Relaxed structures: RhPt2Pd8

Films of RhPt2Pd8 with (001) faces were cut to different thicknesses. Each has the bulk's composition, and bare surfaces. Indices refer to the conventional cell of the ordered crystal (C2/m). The in-plane lattice was held at the bulk's, and all atoms relaxed.

RhPt2Pd8 (C2/m), relaxed in PBEsol:
{"group": "C2/m", "cell": {"a": 13.986, "b": 3.867, "c": 6.114, "beta": 104.98}, "sites": [["Pd", "4i", 0.0448, 0.5, 0.7305], ["Pd", "4i", 0.09, 0, 0.4524], ["Pd", "4i", 0.1355, 0.5, 0.1793], ["Pd", "4i", 0.1807, 0, 0.9069], ["Pt", "4i", 0.2274, 0.5, 0.6357], ["Rh", "2a", 0, 0, 0]]}

The (001) surface of RhPt2Pd8 (C2/m), 5.9 Å film, relaxed in r2SCAN:
11
Lattice="3.8948 0 0 -1.9474 7.0523 0 0 0 18.3432" pbc="T T F"
Pd 1.947 4.826 6.651
Pt 1.947 2.187 7.17
Pd 0 6.493 7.464
Pd 0 3.768 8.153
Pd 0 1.004 8.477
Rh 1.947 5.457 9.172
Pd 1.947 2.858 9.867
Pd 1.947 0.093 10.19
Pd 0 4.421 10.879
Pt 0 1.674 11.174
Pd 1.947 6.088 11.692

The (001) surface of RhPt2Pd8 (C2/m), 5.9 Å film, relaxed in PBEsol:
11
Lattice="3.8662 0 0 -1.9331 6.9936 0 0 0 18.3432" pbc="T T F"
Pd 1.933 4.794 6.663
Pt 1.933 2.168 7.176
Pd 0 6.445 7.493
Pd 0 3.741 8.146
Pd 0 1.006 8.501
Rh 1.933 5.412 9.172
Pd 1.933 2.824 9.843
Pd 1.933 0.088 10.197
Pd 0 4.379 10.85
Pt 0 1.662 11.167
Pd 1.933 6.029 11.68

The (001) surface of RhPt2Pd8 (C2/m), 11.8 Å film, relaxed in r2SCAN:
22
Lattice="3.8948 0 0 -1.9474 7.0523 0 0 0 24.249" pbc="T T F"
Pd 1.947 4.846 6.606
Pt 1.947 2.174 7.139
Pd 0 6.493 7.475
Pd 0 3.755 8.069
Pd 0 0.986 8.52
Rh 1.947 5.401 9.161
Pd 1.947 2.725 9.752
Pd 1.947 0.013 10.193
Pd 0 4.389 10.759
Pt 0 1.652 11.318
Pd 1.947 6.006 11.831
Pd 1.947 3.313 12.418
Pt 1.947 0.614 12.931
Pd 0 4.93 13.49
Pd 0 2.253 14.056
Pd 1.947 6.594 14.497
Rh 1.947 3.918 15.088
Pd 1.947 1.28 15.729
Pd 0 5.563 16.18
Pd 0 2.826 16.774
Pt 0 0.093 17.11
Pd 1.947 4.473 17.643

The (001) surface of RhPt2Pd8 (C2/m), 11.8 Å film, relaxed in PBEsol:
22
Lattice="3.8662 0 0 -1.9331 6.9936 0 0 0 24.249" pbc="T T F"
Pd 1.933 4.814 6.639
Pt 1.933 2.162 7.162
Pd 0 6.452 7.518
Pd 0 3.74 8.093
Pd 0 1.002 8.552
Rh 1.933 5.373 9.184
Pd 1.933 2.715 9.76
Pd 1.933 0.022 10.212
Pd 0 4.356 10.768
Pt 0 1.644 11.32
Pd 1.933 5.958 11.836
Pd 1.933 3.283 12.413
Pt 1.933 0.603 12.929
Pd 0 4.886 13.481
Pd 0 2.225 14.037
Pd 1.933 6.527 14.489
Rh 1.933 3.868 15.065
Pd 1.933 1.246 15.697
Pd 0 5.502 16.156
Pd 0 2.79 16.731
Pt 0 0.086 17.087
Pd 1.933 4.428 17.61

The (001) surface of RhPt2Pd8 (C2/m), 17.7 Å film, relaxed in r2SCAN:
33
Lattice="3.8948 0 0 -1.9474 7.0523 0 0 0 30.1548" pbc="T T F"
Pd 1.947 4.845 6.588
Pt 1.947 2.176 7.123
Pd 0 6.492 7.456
Pd 0 3.757 8.052
Pd 0 0.988 8.498
Rh 1.947 5.408 9.141
Pd 1.947 2.731 9.73
Pd 1.947 0.017 10.171
Pd 0 4.392 10.744
Pt 0 1.65 11.295
Pd 1.947 6.004 11.806
Pd 1.947 3.314 12.381
Pt 1.947 0.598 12.905
Pd 0 4.927 13.483
Pd 0 2.241 14.013
Pd 1.947 6.563 14.519
Rh 1.947 3.862 15.077
Pd 1.947 1.16 15.636
Pd 0 5.482 16.141
Pd 0 2.797 16.671
Pt 0 0.074 17.25
Pd 1.947 4.409 17.774
Pd 1.947 1.72 18.349
Pt 0 6.073 18.859
Pd 0 3.331 19.411
Pd 0 0.654 19.984
Pd 1.947 4.993 20.425
Rh 1.947 2.316 21.014
Pd 0 6.735 21.657
Pd 0 3.966 22.103
Pd 0 1.231 22.698
Pt 1.947 5.548 23.031
Pd 1.947 2.878 23.567

The (001) surface of RhPt2Pd8 (C2/m), 17.7 Å film, relaxed in PBEsol:
33
Lattice="3.8662 0 0 -1.9331 6.9936 0 0 0 30.1548" pbc="T T F"
Pd 1.933 4.83 6.641
Pt 1.933 2.182 7.167
Pd 0 6.468 7.519
Pd 0 3.758 8.098
Pd 0 1.019 8.551
Rh 1.933 5.394 9.182
Pd 1.933 2.735 9.759
Pd 1.933 0.04 10.211
Pd 0 4.374 10.775
Pt 0 1.657 11.318
Pd 1.933 5.97 11.833
Pd 1.933 3.299 12.401
Pt 1.933 0.601 12.921
Pd 0 4.894 13.493
Pd 0 2.226 14.017
Pd 1.933 6.51 14.528
Rh 1.933 3.83 15.077
Pd 1.933 1.149 15.627
Pd 0 5.433 16.138
Pd 0 2.765 16.662
Pt 0 0.064 17.233
Pd 1.933 4.36 17.754
Pd 1.933 1.689 18.321
Pt 0 6.002 18.837
Pd 0 3.285 19.379
Pd 0 0.626 19.944
Pd 1.933 4.924 20.395
Rh 1.933 2.266 20.973
Pd 0 6.64 21.603
Pd 0 3.901 22.057
Pd 0 1.192 22.636
Pt 1.933 5.477 22.988
Pd 1.933 2.829 23.514
